Relaxed structures: Na2SO4

In Na2SO4, every S atom was replaced by Se or Te. Each began in the structure of Na2SO4, and the atoms and the lattice relaxed within its symmetry.

Na2SO4 (Cmcm), relaxed in PBEsol (VASP):
{"group": "Cmcm", "cell": {"a": 5.619, "b": 8.941, "c": 6.951}, "sites": [["Na", "4b", 0, 0.5, 0], ["Na", "4c", 0, 0.1869, 0.75], ["O", "8f", 0, 0.2462, 0.0765], ["O", "8g", 0.2159, 0.0525, 0.25], ["S", "4c", 0, 0.1507, 0.25]]}

Na2SO4 (Cmcm), relaxed in AM05 (SIESTA):
{"group": "Cmcm", "cell": {"a": 5.605, "b": 9.012, "c": 7.052}, "sites": [["Na", "4b", 0, 0.5, 0], ["Na", "4c", 0, 0.187, 0.75], ["O", "8f", 0, 0.2467, 0.077], ["O", "8g", 0.2192, 0.0525, 0.25], ["S", "4c", 0, 0.151, 0.25]]}

Na2SeO4 (Cmcm), relaxed in PBEsol (VASP):
{"group": "Cmcm", "cell": {"a": 5.93, "b": 9.307, "c": 7.095}, "sites": [["Na", "4b", 0, 0.5, 0], ["Na", "4c", 0, 0.1818, 0.75], ["O", "8f", 0, 0.2528, 0.0604], ["O", "8g", 0.2268, 0.0419, 0.25], ["Se", "4c", 0, 0.1492, 0.25]]}

Na2SeO4 (Cmcm), relaxed in AM05 (SIESTA):
{"group": "Cmcm", "cell": {"a": 5.979, "b": 9.482, "c": 7.196}, "sites": [["Na", "4b", 0, 0.5, 0], ["Na", "4c", 0, 0.1779, 0.75], ["O", "8f", 0, 0.2538, 0.0599], ["O", "8g", 0.2289, 0.0417, 0.25], ["Se", "4c", 0, 0.1501, 0.25]]}

Na2SeO4 (Cmcm), held on the lattice of Na2SO4, relaxed in PBEsol (VASP):
{"group": "Cmcm", "cell": {"a": 5.619, "b": 8.941, "c": 6.951}, "sites": [["Na", "4b", 0, 0.5, 0], ["Na", "4c", 0, 0.19, 0.75], ["O", "8f", 0, 0.2531, 0.0579], ["O", "8g", 0.2373, 0.0346, 0.25], ["Se", "4c", 0, 0.146, 0.25]]}
